Relaxed structures: NiWO4

In NiWO4, every O atom was replaced by S or Se. Each began in the structure of NiWO4, and the atoms and the lattice relaxed within its symmetry.

NiWO4 (P2/c), spin-polarized, not the ground state, relaxed in HSEsol (our DFT code):
{"group": "P2/c", "cell": {"a": 4.562, "b": 5.615, "c": 4.863, "beta": 90.15}, "sites": [["Ni", "2e", 0, 0.3424, 0.75], ["O", "4g", 0.2414, 0.3775, 0.4036], ["O", "4g", 0.2805, 0.108, 0.9309], ["W", "2f", 0.5, 0.1801, 0.25]]}

NiWS4 (P2/c), unstable to distortion according to a learned potential, relaxed in BEEF-vdW (VASP):
{"group": "P2/c", "cell": {"a": 5.182, "b": 6.754, "c": 5.915, "beta": 91.31}, "sites": [["Ni", "2e", 0, 0.3657, 0.25], ["S", "4g", 0.2307, 0.1146, 0.0722], ["S", "4g", 0.2525, 0.3874, 0.5783], ["W", "2f", 0.5, 0.1383, 0.75]]}

NiWS4 (P2/c), unstable to distortion according to a learned potential, relaxed in HSE06 (our DFT code):
{"group": "P2/c", "cell": {"a": 5.17, "b": 6.537, "c": 5.735, "beta": 91.29}, "sites": [["Ni", "2e", 0, 0.3726, 0.25], ["S", "4g", 0.2203, 0.1183, 0.072], ["S", "4g", 0.2564, 0.3929, 0.5765], ["W", "2f", 0.5, 0.1191, 0.75]]}

NiWS4 (P2/c), unstable to distortion according to a learned potential, relaxed in HSEsol (our DFT code):
{"group": "P2/c", "cell": {"a": 5.128, "b": 6.461, "c": 5.669, "beta": 91.32}, "sites": [["Ni", "2e", 0, 0.3727, 0.25], ["S", "4g", 0.2151, 0.1183, 0.071], ["S", "4g", 0.2586, 0.3949, 0.5744], ["W", "2f", 0.5, 0.1157, 0.75]]}

NiWSe4 (P2/c), unstable to distortion according to a learned potential, relaxed in BEEF-vdW (VASP):
{"group": "P2/c", "cell": {"a": 5.498, "b": 7.077, "c": 6.158, "beta": 91.74}, "sites": [["Ni", "2e", 0, 0.3756, 0.25], ["Se", "4g", 0.2169, 0.117, 0.0675], ["Se", "4g", 0.2705, 0.3927, 0.5707], ["W", "2f", 0.5, 0.114, 0.75]]}

NiWSe4 (P2/c), unstable to distortion according to a learned potential, relaxed in HSEsol (our DFT code):
{"group": "P2/c", "cell": {"a": 5.407, "b": 6.809, "c": 5.925, "beta": 91.71}, "sites": [["Ni", "2e", 0, 0.3765, 0.25], ["Se", "4g", 0.2094, 0.1187, 0.0669], ["Se", "4g", 0.2689, 0.3976, 0.5709], ["W", "2f", 0.5, 0.108, 0.75]]}
